WVC (P-3m1)

WVC was built from WMoC (P-3m1; itself made from Mo2C by substitution) by replacing Mo by V.

The DFT code relaxed the cell in r2SCAN, with the DFT code's soft PAW datasets, plane waves to 500 eV, Gaussian smearing of 0.1 eV. A copy was also relaxed with the hybrid HSE06.

Computing times, on virtual CPUs of a shared AMD EPYC server
Method | k-points | One run
r2SCAN | 13×13×4 | 36 s on 1 CPU
r2SCAN+SOC | 13×13×4 | 74 s on 1 CPU
HSE06 | 11×11×3 | 52 s on 2 CPUs
One run is the wall time to compute the 6-atom cell from scratch, at fixed geometry with those k-points, plus any analysis of its bands, orbitals and charges, which differs between methods.

The formation energy's elemental references include diamond-cubic C. The plasma energy is the unscreened one, from the bands' slopes on the Fermi surface, which was sampled on a fine grid of its own, and not on the k-mesh. It is not the plasmon's energy, which is shifted by transitions between bands. Among metals that have been measured, Drude fits to optical data mostly come within 10% of such values for simple and noble metals. They are up to about 40% lower for transition metals and their compounds, and lower still for strongly correlated ones. The mean over directions is a root mean square. Spin-orbit coupling can matter with W: in tests on metals with 5d elements, it lowered the plasma energy by 5% typically and 17% at most. The resistivity is only the part that phonons cause in a perfect, ordered crystal, by the Boltzmann equation with harmonic phonons and no thermal expansion. In tests, half of 74 compounds measured 1.1 to 2 times r2SCAN's value, or 1.2 to 2.1 times PBEsol's, in part from their defects. A quarter measured more, carbides often several times as much, and a few about a third less than was computed. Spin-orbit coupling is left out, and can matter with W: in tests with Ta, W, Re, Ir and Pt, leaving it out put the resistivity 4 to 36% low. The mean over directions is the inverse of the mean conductivity, and is near a polycrystal's value. HSE06 tends to make a metal's bands too wide and its moments too large, so a GGA is often nearer to measurement.

Trigonal, P-3m1 (No. 164), with a = 2.975 Å, c = 9.128 Å
C 2c (0, 0, 0.238)
V 2d (1/3, 2/3, 0.122)
W 2d (2/3, 1/3, 0.374)

Property | r2SCAN | HSE06
Formation energy (eV/atom) | −0.357 | −0.367
Volume per atom (Å³) | 11.66 | 11.46
Resistivity from phonons at 300 K (mean over directions), in μΩ cm | 13.2 | n/a
Drude plasma energy (mean over directions), in eV | 5.23 | n/a

It has no band gap in r2SCAN, and the states at the Fermi level are mainly V d and W d. It has none in HSE06 either.

At 0 K, r2SCAN finds no imaginary vibration in a supercell of 300 atoms.